Relaxed structures: ScCu4Ga3O8

One point defect at a time was put into ScCu4Ga3O8: O vacancy (site 2 of 4); O vacancy (site 3 of 4); Cu interstitial. The perfect cell has 32 atoms. Its lattice was held, and the atoms relaxed.

ScCu4Ga3O8 (P2/m), relaxed in r2SCAN:
{"group": "P2/m", "cell": {"a": 5.246, "b": 3.03, "c": 11.424, "beta": 90.04}, "sites": [["Cu", "2m", 0.3234, 0, 0.7477], ["Cu", "2n", 0.1563, 0.5, 0.2517], ["Ga", "1a", 0, 0, 0], ["Ga", "1c", 0, 0, 0.5], ["Ga", "1h", 0.5, 0.5, 0.5], ["O", "2m", 0.3194, 0, 0.9084], ["O", "2m", 0.3333, 0, 0.5861], ["O", "2n", 0.1518, 0.5, 0.0907], ["O", "2n", 0.1664, 0.5, 0.4135], ["Sc", "1e", 0.5, 0.5, 0]]}

ScCu4Ga3O8 (P2/m), relaxed in PBEsol:
{"group": "P2/m", "cell": {"a": 5.246, "b": 3.031, "c": 11.388, "beta": 90.08}, "sites": [["Cu", "2m", 0.3238, 0, 0.7481], ["Cu", "2n", 0.1562, 0.5, 0.2515], ["Ga", "1a", 0, 0, 0], ["Ga", "1c", 0, 0, 0.5], ["Ga", "1h", 0.5, 0.5, 0.5], ["O", "2m", 0.3208, 0, 0.9083], ["O", "2m", 0.3334, 0, 0.5868], ["O", "2n", 0.1525, 0.5, 0.091], ["O", "2n", 0.1662, 0.5, 0.4129], ["Sc", "1e", 0.5, 0.5, 0]]}

A neutral O vacancy (site 2 of 4) in ScCu4Ga3O8 (P2/m), 32-atom cell, relaxed in r2SCAN:
31
Lattice="-5.2456 3.0301 -0.0017 5.2456 3.0301 0.0017 -0.004 -3.0301 -11.4241" pbc="T T T"
Sc -2.6 1.454 -11.388
Ga -0.032 -0.159 -11.296
Sc 2.722 1.458 -11.339
O -3.602 -0.071 -10.465
O -0.719 1.464 -10.477
O 1.674 -0.028 -10.389
O -0.857 -1.512 -10.293
Cu -3.639 -0.025 -8.602
Cu -0.752 1.551 -8.601
Cu -0.842 -1.515 -8.491
Cu 1.673 0.028 -8.541
O 1.727 0.036 -6.691
O 4.362 1.549 -6.658
O -0.881 1.552 -6.721
O 1.718 3.069 -6.724
Ga -0.013 0.034 -5.683
Ga -2.648 1.551 -5.72
Ga 2.602 1.554 -5.716
Ga -0.011 3.073 -5.686
O -1.781 0.044 -4.735
O -4.379 1.555 -4.659
O 0.862 1.56 -4.718
O -1.77 3.058 -4.717
Cu 0.843 1.604 -2.874
Cu -1.717 3.002 -2.869
Cu 3.448 3.057 -2.895
Cu 0.857 4.707 -2.677
O 3.553 2.99 -1.07
O 0.804 1.549 -1.038
O -1.64 2.986 -1.038
Ga 0.183 5.744 -0.552

A neutral O vacancy (site 2 of 4) in ScCu4Ga3O8 (P2/m), 32-atom cell, relaxed in PBEsol:
31
Lattice="-5.2464 3.0311 -0.0036 5.2464 3.0311 0.0036 -0.0081 -3.0311 -11.3882" pbc="T T T"
Ga -0.031 -0.144 -11.276
Sc -2.606 1.456 -11.337
Sc 2.726 1.461 -11.297
O -3.601 -0.073 -10.428
O 1.676 -0.02 -10.355
O -0.728 1.473 -10.436
O -0.846 -1.519 -10.272
Cu -3.64 -0.03 -8.579
Cu -0.754 1.55 -8.573
Cu -0.836 -1.516 -8.476
Cu 1.667 0.035 -8.518
O 1.723 0.033 -6.678
O -0.883 1.551 -6.707
O 1.715 3.068 -6.71
O 4.362 1.548 -6.646
Ga -0.016 0.031 -5.664
Ga -2.652 1.549 -5.703
Ga 2.599 1.552 -5.701
Ga -0.014 3.073 -5.667
O -1.786 0.041 -4.714
O 0.86 1.558 -4.697
O -1.776 3.058 -4.696
O -4.383 1.553 -4.634
Cu 0.854 1.596 -2.864
Cu -1.738 3.006 -2.856
Cu 3.437 3.056 -2.878
Cu 0.86 4.706 -2.664
O 3.541 2.989 -1.063
O 0.816 1.55 -1.04
O -1.654 2.994 -1.036
Ga 0.181 5.749 -0.55

A neutral O vacancy (site 3 of 4) in ScCu4Ga3O8 (P2/m), 32-atom cell, relaxed in r2SCAN:
31
Lattice="-5.2456 3.0301 -0.0017 5.2456 3.0301 0.0017 -0.004 -3.0301 -11.4241" pbc="T T T"
Ga -4.932 0 -10.93
O -0.803 -1.481 -10.368
O 1.736 0 -10.387
O -0.803 1.481 -10.368
Cu -3.659 0 -8.78
Cu 1.708 0 -8.559
Cu -0.867 -1.455 -8.537
Cu -0.867 1.455 -8.537
O 1.701 3.03 -6.776
O 1.707 0 -6.711
O -0.905 1.509 -6.701
O 4.341 1.521 -6.7
Ga -0.032 0 -5.699
Ga -2.669 1.507 -5.745
Ga 2.577 1.523 -5.743
Ga -0.024 3.03 -5.724
O -1.797 0 -4.756
O -4.403 1.516 -4.711
O 0.842 1.514 -4.709
O -1.784 3.03 -4.748
Cu -1.72 3.03 -2.901
Cu 3.515 3.03 -2.916
Cu 0.815 1.447 -2.833
Cu 0.815 4.613 -2.833
O -1.641 3.03 -1.055
O 3.53 3.03 -1.105
O 0.834 1.481 -0.972
O 0.834 4.579 -0.972
Sc -2.541 1.463 -0.099
Sc 2.704 1.568 -0.098
Ga 0.053 3.03 -0.015

A neutral O vacancy (site 3 of 4) in ScCu4Ga3O8 (P2/m), 32-atom cell, relaxed in PBEsol:
31
Lattice="-5.2464 3.0311 -0.0036 5.2464 3.0311 0.0036 -0.0081 -3.0311 -11.3882" pbc="T T T"
Ga -4.931 0 -10.879
O 1.742 0 -10.356
O -0.815 -1.476 -10.334
O -0.815 1.476 -10.334
Cu -3.67 0 -8.747
Cu -0.867 -1.453 -8.513
Cu 1.704 0 -8.539
Cu -0.867 1.453 -8.513
O 1.699 3.031 -6.763
O 1.705 0 -6.699
O -0.905 1.509 -6.686
O 4.341 1.522 -6.682
Ga -0.034 0 -5.68
Ga -2.671 1.508 -5.729
Ga 2.575 1.523 -5.726
Ga -0.025 3.031 -5.703
O -1.8 0 -4.734
O -4.405 1.517 -4.688
O 0.842 1.514 -4.685
O -1.788 3.031 -4.727
Cu -1.737 3.031 -2.889
Cu 3.511 3.031 -2.901
Cu 0.821 1.443 -2.82
Cu 0.821 4.619 -2.82
O -1.65 3.031 -1.056
O 3.533 3.031 -1.1
O 0.836 1.478 -0.972
O 0.836 4.584 -0.972
Sc -2.542 1.461 -0.109
Sc 2.704 1.57 -0.106
Ga 0.053 3.031 -0.017

A neutral Cu interstitial in ScCu4Ga3O8 (P2/m), 32-atom cell, relaxed in r2SCAN:
33
Lattice="-5.2456 3.0301 -0.0017 5.2456 3.0301 0.0017 -0.004 -3.0301 -11.4241" pbc="T T T"
O -0.782 -1.562 -10.404
O -3.626 0 -10.405
O 1.668 0 -10.407
O -0.782 1.562 -10.404
Cu -1.764 0 -9.311
Cu 1.721 0 -8.562
Cu -0.701 -1.788 -8.496
Cu -3.833 0 -8.492
Cu -0.701 1.788 -8.496
O 1.75 0 -6.713
O 4.391 1.477 -6.659
O -0.854 1.553 -6.661
O 1.706 3.03 -6.657
Ga 0.002 0 -5.728
Ga -2.624 1.518 -5.726
Ga 2.622 1.512 -5.724
Ga -0.001 3.03 -5.619
O -1.749 0 -4.755
O -4.359 1.537 -4.717
O 0.887 1.493 -4.715
O -1.773 3.03 -4.704
Cu 0.865 1.496 -2.891
Cu -1.744 3.03 -2.87
Cu 3.512 3.03 -2.918
Cu 0.865 4.564 -2.891
O 0.797 1.519 -1.066
O 3.551 3.03 -1.087
O 0.797 4.541 -1.066
O -1.661 3.03 -1.035
Ga -0.01 0 -0.091
Ga 0.029 3.03 -0.055
Sc 2.611 1.525 -0.043
Sc 2.611 4.535 -0.043

A neutral Cu interstitial in ScCu4Ga3O8 (P2/m), 32-atom cell, relaxed in PBEsol:
33
Lattice="-5.2464 3.0311 -0.0036 5.2464 3.0311 0.0036 -0.0081 -3.0311 -11.3882" pbc="T T T"
O -0.787 -1.568 -10.362
O -3.623 0 -10.365
O 1.676 0 -10.369
O -0.787 1.568 -10.362
Cu -1.772 0 -9.313
Cu -0.707 -1.788 -8.472
Cu -3.84 0 -8.47
Cu 1.728 0 -8.538
Cu -0.707 1.788 -8.472
O 1.748 0 -6.701
O 4.389 1.477 -6.645
O -0.857 1.554 -6.648
O 1.704 3.031 -6.645
Ga 0 0 -5.709
Ga -2.627 1.519 -5.71
Ga 2.619 1.512 -5.706
Ga -0.004 3.031 -5.596
O -1.753 0 -4.735
O -4.362 1.538 -4.698
O 0.885 1.493 -4.694
O -1.778 3.031 -4.682
Cu 0.877 1.497 -2.878
Cu -1.76 3.031 -2.855
Cu 3.496 3.031 -2.904
Cu 0.877 4.565 -2.878
O 0.804 1.521 -1.063
O 3.543 3.031 -1.084
O 0.804 4.541 -1.063
O -1.666 3.031 -1.03
Ga -0.009 0 -0.101
Sc 2.614 1.525 -0.041
Ga 0.031 3.031 -0.048
Sc 2.614 4.537 -0.041
